Relaxed structures: SnSi5C2

Films of SnSi5C2 with (010) faces were cut to different thicknesses. Each has the bulk's composition, and bare surfaces. Indices refer to the conventional cell of the ordered crystal (Cm). The in-plane lattice was held at the bulk's, and all atoms relaxed.

The (010) surface of SnSi5C2 (Cm), 3.6 Å film, relaxed in PBE (VASP):
16
Lattice="6.2331 0.0005 0 -2.0451 11.9458 0 0 0 14.7863" pbc="T T F"
Si 0.803 0.859 5.788
Si 2.947 6.522 6.307
C 4.95 3.547 6.89
C 1.016 9.418 6.929
Si 5.246 1.77 7.034
Sn -0.723 10.611 7.112
Si 3.404 4.396 7.262
Si 2.201 1.703 7.403
Si 1.179 7.676 7.383
Si 2.381 10.369 7.524
Sn 0.299 4.638 7.675
Si 4.224 7.743 7.752
C 2.039 3.445 7.858
C 3.927 9.52 7.896
Si 3.969 0.549 8.479
Si -0.219 6.832 8.998

The (010) surface of SnSi5C2 (Cm), 5.4 Å film, relaxed in PBE (VASP):
24
Lattice="6.2331 0.0005 0 -2.0451 11.9458 0 0 0 16.5725" pbc="T T F"
Si 1.237 1.073 5.99
Si 3.335 6.637 6.067
C 4.81 3.49 6.611
Si 5.318 1.785 6.692
Sn -0.908 10.43 6.68
Si 1.364 7.681 6.776
C 1.08 9.479 6.883
Si 3.294 4.402 7.012
Si 4.008 0.627 8.286
Si 1.874 1.648 8.286
C 2.064 3.594 8.286
Sn -0.11 4.257 8.286
Si -0.221 6.806 8.286
Si 3.793 7.697 8.286
C 3.911 9.595 8.286
Si 2.085 10.218 8.286
Si 3.294 4.402 9.561
C 1.08 9.479 9.69
Si 1.364 7.681 9.797
Si 5.318 1.785 9.881
Sn -0.908 10.43 9.892
C 4.81 3.49 9.962
Si 3.335 6.637 10.505
Si 1.237 1.073 10.582

The (010) surface of SnSi5C2 (Cm), 7.1 Å film, relaxed in PBE (VASP):
32
Lattice="6.2331 0.0005 0 -2.0451 11.9458 0 0 0 18.3588" pbc="T T F"
Si 1.183 1.081 5.859
Si 3.316 6.647 6.021
Si 5.342 1.758 6.738
C 4.889 3.51 6.741
Si 1.358 7.703 6.819
Sn -0.867 10.514 6.875
Si 3.342 4.422 7.014
C 1.053 9.485 6.968
Si 2.003 1.715 8.058
Si 3.932 7.651 8.14
Si 4.061 0.603 8.288
C 2.181 3.625 8.262
Sn -0.011 4.306 8.27
C 3.905 9.543 8.254
Si -0.123 6.87 8.365
Si 2.078 10.163 8.351
Si 0.9 0.897 9.994
Si 3.1 4.19 10.008
C 4.927 3.57 10.104
Si 3.039 6.576 10.071
C 1.158 9.598 10.096
Sn -1.033 10.279 10.089
Si 4.955 1.678 10.219
Si 0.98 7.688 10.301
Si 2.319 10.394 11.345
C 2.075 3.512 11.391
Si 2.38 1.73 11.54
Sn 0.156 4.541 11.484
Si 4.319 7.731 11.621
C 3.866 9.483 11.617
Si 4.339 0.674 12.338
Si 0.161 7.054 12.5

The (010) surface of SnSi5C2 (Cm), 8.9 Å film, relaxed in PBE (VASP):
40
Lattice="6.2331 0.0005 0 -2.0451 11.9458 0 0 0 20.145" pbc="T T F"
Si 1.214 1.138 5.908
Si 3.346 6.624 6.008
Si 5.334 1.787 6.711
C 4.854 3.518 6.749
Si 1.411 7.744 6.746
Sn -0.803 10.554 6.874
C 1.104 9.511 6.961
Si 3.329 4.432 7.091
Si 1.997 1.718 8.131
Si 3.947 7.648 8.131
Si 4.051 0.591 8.212
Si -0.111 6.864 8.211
Sn -0.056 4.308 8.325
C 3.937 9.551 8.277
C 2.162 3.638 8.401
Si 2.102 10.173 8.381
Si 0.974 0.894 10.073
Si 5.022 1.675 10.073
C 4.95 3.557 10.073
Si 3.104 4.174 10.073
Si 3.114 6.599 10.073
Si 1.058 7.698 10.073
C 1.268 9.595 10.073
Sn -1.019 10.206 10.073
C 2.162 3.638 11.744
Sn -0.056 4.308 11.82
Si 2.102 10.173 11.764
Si 4.051 0.591 11.933
Si -0.111 6.864 11.934
C 3.937 9.551 11.868
Si 1.997 1.718 12.014
Si 3.947 7.648 12.014
Si 3.329 4.432 13.054
C 1.104 9.511 13.184
Sn -0.803 10.554 13.271
Si 5.334 1.787 13.434
C 4.854 3.518 13.396
Si 1.411 7.744 13.399
Si 3.346 6.624 14.137
Si 1.214 1.138 14.237
